Relaxed structures: InN

In InN, one In atom in 16 was replaced by Ga, Ag or Hg. All runs used one cell of 32 atoms, in which the atoms and the lattice relaxed.

Ga substituting for In in InN (F-43m), 1 in 16, relaxed in r2SCAN:
{"group": "I-43m", "cell": {"a": 9.934}, "sites": [["Ga", "2a", 0, 0, 0], ["In", "6b", 0, 0, 0.5], ["In", "24g", 0, 0.2473, 0.7527], ["N", "8c", 0.1153, 0.1153, 0.1153], ["N", "24g", 0.1243, 0.3736, 0.3736]]}

Ga substituting for In in InN (F-43m), 1 in 16, relaxed in PBEsol:
{"group": "I-43m", "cell": {"a": 9.911}, "sites": [["Ga", "2a", 0, 0, 0], ["In", "6b", 0, 0, 0.5], ["In", "24g", 0, 0.2473, 0.2473], ["N", "8c", 0.1154, 0.1154, 0.1154], ["N", "24g", 0.1244, 0.3736, 0.3736]]}

Ag substituting for In in InN (F-43m), 1 in 16, spin-polarized, relaxed in r2SCAN:
{"group": "I-43m", "cell": {"a": 10.005}, "sites": [["Ag", "2a", 0, 0, 0], ["In", "6b", 0, 0, 0.5], ["In", "24g", 0.0013, 0.2498, 0.7502], ["N", "8c", 0.129, 0.129, 0.129], ["N", "24g", 0.1245, 0.3749, 0.3749]]}

Ag substituting for In in InN (F-43m), 1 in 16, spin-polarized, relaxed in PBEsol:
{"group": "I-43m", "cell": {"a": 9.973}, "sites": [["Ag", "2a", 0, 0, 0], ["In", "6b", 0, 0, 0.5], ["In", "24g", 0.001, 0.2495, 0.7505], ["N", "8c", 0.1274, 0.1274, 0.1274], ["N", "24g", 0.1246, 0.3749, 0.3749]]}

Hg substituting for In in InN (F-43m), 1 in 16, relaxed in r2SCAN:
{"group": "I-43m", "cell": {"a": 10.019}, "sites": [["Hg", "2a", 0, 0, 0], ["In", "6b", 0, 0, 0.5], ["In", "24g", 0.0006, 0.2503, 0.7497], ["N", "8c", 0.1318, 0.1318, 0.1318], ["N", "24g", 0.1244, 0.1244, 0.6249]]}

Hg substituting for In in InN (F-43m), 1 in 16, relaxed in PBEsol:
{"group": "I-43m", "cell": {"a": 9.991}, "sites": [["Hg", "2a", 0, 0, 0], ["In", "6b", 0, 0, 0.5], ["In", "24g", 0.0005, 0.2502, 0.7498], ["N", "8c", 0.1309, 0.1309, 0.1309], ["N", "24g", 0.1245, 0.1245, 0.6249]]}
